Relaxed structures: Mg2CdCo3O6

In Mg2CdCo3O6, every Cd atom was replaced by Ge or Hg. Each began in the structure of Mg2CdCo3O6, and the atoms and the lattice relaxed within its symmetry.

Mg2GeCo3O6 (P3m1), held on the lattice of Mg2CdCo3O6, spin-polarized, relaxed in PBE (VASP):
{"group": "P3m1", "cell": {"a": 3.042, "c": 15.259}, "sites": [["Co", "1a", 0, 0, 0.8329], ["Co", "1c", "2/3", "1/3", 0.1522], ["Co", "1c", "2/3", "1/3", 0.6741], ["Ge", "1a", 0, 0, 0.3336], ["Mg", "1b", "1/3", "2/3", 0.5143], ["Mg", "1b", "1/3", "2/3", 0.9929], ["O", "1a", 0, 0, 0.0705], ["O", "1a", 0, 0, 0.5912], ["O", "1b", "1/3", "2/3", 0.2323], ["O", "1b", "1/3", "2/3", 0.7534], ["O", "1c", "2/3", "1/3", 0.437], ["O", "1c", "2/3", "1/3", 0.9155]]}
